Relaxed structures: BaTiO3

In BaTiO3, one Ti atom in 9 was replaced by Cu, Ru or Pt. All runs used one cell of 45 atoms, in which the atoms and the lattice relaxed.

BaTiO3 (R3m), relaxed in r2SCAN+D3(BJ)-ATM:
{"group": "R3m", "cell": {"a": 5.663, "c": 6.967}, "sites": [["Ba", "3a", 0, 0, 0], ["O", "9b", 0.0057, 0.5029, 0.0149], ["Ti", "3a", 0, 0, 0.4872]]}

Cu substituting for Ti in BaTiO3 (R3m), 1 in 9, spin-polarized, relaxed in r2SCAN:
{"group": "R3", "cell": {"a": 9.818, "c": 20.899}, "sites": [["Ba", "3a", 0, 0, 0.0006], ["Ba", "3a", 0, 0, 0.3305], ["Ba", "3a", 0, 0, 0.6661], ["Ba", "9b", 0.0002, 0.6703, 0.2216], ["Ba", "9b", 0.0004, 0.3309, 0.1112], ["Cu", "3a", 0, 0, 0.1661], ["O", "9b", 0.0002, 0.17, 0.2202], ["O", "9b", 0.0003, 0.4977, 0.3285], ["O", "9b", 0.0008, 0.8313, 0.4393], ["O", "9b", 0.0009, 0.1636, 0.5505], ["O", "9b", 0.0013, 0.4978, 0.6625], ["O", "9b", 0.1621, 0.6671, 0.7731], ["O", "9b", 0.1639, 0.001, 0.8843], ["O", "9b", 0.1647, 0.6669, 0.4399], ["O", "9b", 0.165, 0.3349, 0.3293], ["Ti", "3a", 0, 0, 0.5031], ["Ti", "3a", 0, 0, 0.8373], ["Ti", "9b", 0.0014, 0.667, 0.3926], ["Ti", "9b", 0.0031, 0.336, 0.9473]]}

Cu substituting for Ti in BaTiO3 (R3m), 1 in 9, spin-polarized, relaxed in PBEsol:
{"group": "R3", "cell": {"a": 9.741, "c": 20.686}, "sites": [["Ba", "3a", 0, 0, 0.0001], ["Ba", "3a", 0, 0, 0.3305], ["Ba", "3a", 0, 0, 0.6654], ["Ba", "9b", 0.0002, 0.6697, 0.2209], ["Ba", "9b", 0.0006, 0.3312, 0.1104], ["Cu", "3a", 0, 0, 0.1652], ["O", "9b", 0.0003, 0.1717, 0.221], ["O", "9b", 0.0006, 0.5, 0.3296], ["O", "9b", 0.001, 0.833, 0.4402], ["O", "9b", 0.0012, 0.499, 0.6633], ["O", "9b", 0.0014, 0.1651, 0.5515], ["O", "9b", 0.1625, 0.6672, 0.7738], ["O", "9b", 0.1653, 0.0016, 0.8854], ["O", "9b", 0.1661, 0.335, 0.3302], ["O", "9b", 0.1663, 0.6672, 0.441], ["Ti", "3a", 0, 0, 0.5008], ["Ti", "3a", 0, 0, 0.8352], ["Ti", "9b", 0.0007, 0.6655, 0.3903], ["Ti", "9b", 0.0036, 0.3366, 0.9448]]}

Cu substituting for Ti in BaTiO3 (R3m), 1 in 9, spin-polarized, relaxed in r2SCAN+D3(BJ)-ATM:
{"group": "R3", "cell": {"a": 9.789, "c": 20.815}, "sites": [["Ba", "3a", 0, 0, 0.0003], ["Ba", "3a", 0, 0, 0.3306], ["Ba", "3a", 0, 0, 0.6658], ["Ba", "9b", 0.0002, 0.67, 0.2213], ["Ba", "9b", 0.0005, 0.3311, 0.1109], ["Cu", "3a", 0, 0, 0.1658], ["O", "9b", 0.0002, 0.1704, 0.2204], ["O", "9b", 0.0003, 0.4984, 0.3289], ["O", "9b", 0.0008, 0.8317, 0.4397], ["O", "9b", 0.001, 0.164, 0.5509], ["O", "9b", 0.0013, 0.4981, 0.6628], ["O", "9b", 0.1625, 0.6671, 0.7735], ["O", "9b", 0.1643, 0.0011, 0.8847], ["O", "9b", 0.1652, 0.6669, 0.4403], ["O", "9b", 0.1653, 0.3348, 0.3296], ["Ti", "3a", 0, 0, 0.5023], ["Ti", "3a", 0, 0, 0.8366], ["Ti", "9b", 0.0004, 0.668, 0.7252], ["Ti", "9b", 0.0033, 0.3363, 0.9464]]}

Ru substituting for Ti in BaTiO3 (R3m), 1 in 9, spin-polarized, relaxed in r2SCAN:
{"group": "R3", "cell": {"a": 9.815, "c": 20.901}, "sites": [["Ba", "3a", 0, 0, 0.3316], ["Ba", "3a", 0, 0, 0.6663], ["Ba", "3a", 0, 0, 0.9991], ["Ba", "9b", 0, 0.3324, 0.111], ["Ba", "9b", 0.0002, 0.6683, 0.2217], ["O", "9b", 0.0001, 0.1636, 0.5507], ["O", "9b", 0.0001, 0.83, 0.4394], ["O", "9b", 0.0003, 0.1663, 0.2196], ["O", "9b", 0.0005, 0.8308, 0.7732], ["O", "9b", 0.0011, 0.4977, 0.6625], ["O", "9b", 0.163, 0.3334, 0.6618], ["O", "9b", 0.1641, 0.0006, 0.8843], ["O", "9b", 0.1653, 0.6673, 0.7739], ["O", "9b", 0.1661, 0.3343, 0.3298], ["Ru", "3a", 0, 0, 0.165], ["Ti", "3a", 0, 0, 0.5041], ["Ti", "3a", 0, 0, 0.8371], ["Ti", "9b", 0.0018, 0.3342, 0.9477], ["Ti", "9b", 0.0035, 0.6701, 0.3916]]}

Ru substituting for Ti in BaTiO3 (R3m), 1 in 9, spin-polarized, relaxed in PBEsol:
{"group": "R3", "cell": {"a": 9.733, "c": 20.659}, "sites": [["Ba", "3a", 0, 0, 0.3316], ["Ba", "3a", 0, 0, 0.6657], ["Ba", "3a", 0, 0, 0.9987], ["Ba", "9b", 0.0001, 0.3331, 0.1102], ["Ba", "9b", 0.0002, 0.6673, 0.2211], ["O", "9b", 0.0001, 0.8314, 0.4402], ["O", "9b", 0.0002, 0.167, 0.22], ["O", "9b", 0.0003, 0.165, 0.5515], ["O", "9b", 0.0005, 0.8325, 0.7743], ["O", "9b", 0.0011, 0.4992, 0.6632], ["O", "9b", 0.1644, 0.3335, 0.6628], ["O", "9b", 0.1656, 0.0007, 0.8853], ["O", "9b", 0.1661, 0.6673, 0.775], ["O", "9b", 0.1672, 0.8328, 0.3305], ["Ru", "3a", 0, 0, 0.1646], ["Ti", "3a", 0, 0, 0.5022], ["Ti", "3a", 0, 0, 0.8348], ["Ti", "9b", 0.0017, 0.3335, 0.9455], ["Ti", "9b", 0.003, 0.6695, 0.3896]]}

Ru substituting for Ti in BaTiO3 (R3m), 1 in 9, spin-polarized, relaxed in r2SCAN+D3(BJ)-ATM:
{"group": "R3", "cell": {"a": 9.787, "c": 20.827}, "sites": [["Ba", "3a", 0, 0, 0.3316], ["Ba", "3a", 0, 0, 0.6661], ["Ba", "3a", 0, 0, 0.9989], ["Ba", "9b", 0.0001, 0.3324, 0.1107], ["Ba", "9b", 0.0002, 0.6681, 0.2215], ["O", "9b", 0.0002, 0.8304, 0.4396], ["O", "9b", 0.0002, 0.164, 0.5509], ["O", "9b", 0.0003, 0.1666, 0.2197], ["O", "9b", 0.0004, 0.8313, 0.7735], ["O", "9b", 0.0011, 0.498, 0.6627], ["O", "9b", 0.1635, 0.3334, 0.662], ["O", "9b", 0.1645, 0.0006, 0.8846], ["O", "9b", 0.1655, 0.6673, 0.7741], ["O", "9b", 0.1664, 0.3343, 0.33], ["Ru", "3a", 0, 0, 0.1649], ["Ti", "3a", 0, 0, 0.5036], ["Ti", "3a", 0, 0, 0.8365], ["Ti", "9b", 0.0018, 0.3338, 0.9471], ["Ti", "9b", 0.0035, 0.6701, 0.3911]]}

Pt substituting for Ti in BaTiO3 (R3m), 1 in 9, relaxed in r2SCAN:
{"group": "R3", "cell": {"a": 9.825, "c": 20.904}, "sites": [["Ba", "3a", 0, 0, 0.3307], ["Ba", "3a", 0, 0, 0.6663], ["Ba", "3a", 0, 0, 0.9997], ["Ba", "9b", 0.0001, 0.3318, 0.1111], ["Ba", "9b", 0.0004, 0.6688, 0.2218], ["O", "9b", 0.0001, 0.8309, 0.7732], ["O", "9b", 0.0003, 0.1633, 0.5506], ["O", "9b", 0.0004, 0.4954, 0.3281], ["O", "9b", 0.0007, 0.1687, 0.22], ["O", "9b", 0.0008, 0.8305, 0.4391], ["O", "9b", 0.0013, 0.4974, 0.6624], ["O", "9b", 0.1638, 0.6674, 0.7737], ["O", "9b", 0.1641, 0.001, 0.8845], ["O", "9b", 0.1671, 0.8324, 0.3303], ["Pt", "3a", 0, 0, 0.1641], ["Ti", "3a", 0, 0, 0.5044], ["Ti", "3a", 0, 0, 0.8374], ["Ti", "9b", 0.0002, 0.6608, 0.0583], ["Ti", "9b", 0.0022, 0.3334, 0.9476]]}

Pt substituting for Ti in BaTiO3 (R3m), 1 in 9, relaxed in PBEsol:
{"group": "R3", "cell": {"a": 9.748, "c": 20.708}, "sites": [["Ba", "3a", 0, 0, 0.3312], ["Ba", "3a", 0, 0, 0.6659], ["Ba", "3a", 0, 0, 0.9992], ["Ba", "9b", 0.0001, 0.3325, 0.1105], ["Ba", "9b", 0.0004, 0.668, 0.2214], ["O", "9b", 0.0002, 0.8323, 0.7739], ["O", "9b", 0.0004, 0.4964, 0.3287], ["O", "9b", 0.0004, 0.1645, 0.5511], ["O", "9b", 0.0007, 0.169, 0.2204], ["O", "9b", 0.0009, 0.8317, 0.4397], ["O", "9b", 0.0014, 0.4988, 0.663], ["O", "9b", 0.1643, 0.6674, 0.7742], ["O", "9b", 0.1653, 0.0011, 0.8851], ["O", "9b", 0.1665, 0.8317, 0.3307], ["Pt", "3a", 0, 0, 0.1642], ["Ti", "3a", 0, 0, 0.5031], ["Ti", "3a", 0, 0, 0.8356], ["Ti", "9b", 0.0003, 0.6618, 0.057], ["Ti", "9b", 0.0003, 0.3357, 0.6128]]}

Pt substituting for Ti in BaTiO3 (R3m), 1 in 9, relaxed in r2SCAN+D3(BJ)-ATM:
{"group": "R3", "cell": {"a": 9.797, "c": 20.83}, "sites": [["Ba", "3a", 0, 0, 0.3308], ["Ba", "3a", 0, 0, 0.666], ["Ba", "3a", 0, 0, 0.9996], ["Ba", "9b", 0.0001, 0.3319, 0.1108], ["Ba", "9b", 0.0004, 0.6686, 0.2215], ["O", "9b", 0, 0.8313, 0.7735], ["O", "9b", 0.0004, 0.1637, 0.5508], ["O", "9b", 0.0004, 0.4958, 0.3283], ["O", "9b", 0.0007, 0.1689, 0.2202], ["O", "9b", 0.0009, 0.8309, 0.4393], ["O", "9b", 0.0013, 0.4978, 0.6627], ["O", "9b", 0.1639, 0.6674, 0.7739], ["O", "9b", 0.1645, 0.001, 0.8848], ["O", "9b", 0.167, 0.8322, 0.3304], ["Pt", "3a", 0, 0, 0.1641], ["Ti", "3a", 0, 0, 0.5039], ["Ti", "3a", 0, 0, 0.8368], ["Ti", "9b", 0.0001, 0.6609, 0.0578], ["Ti", "9b", 0.0002, 0.3356, 0.6137]]}
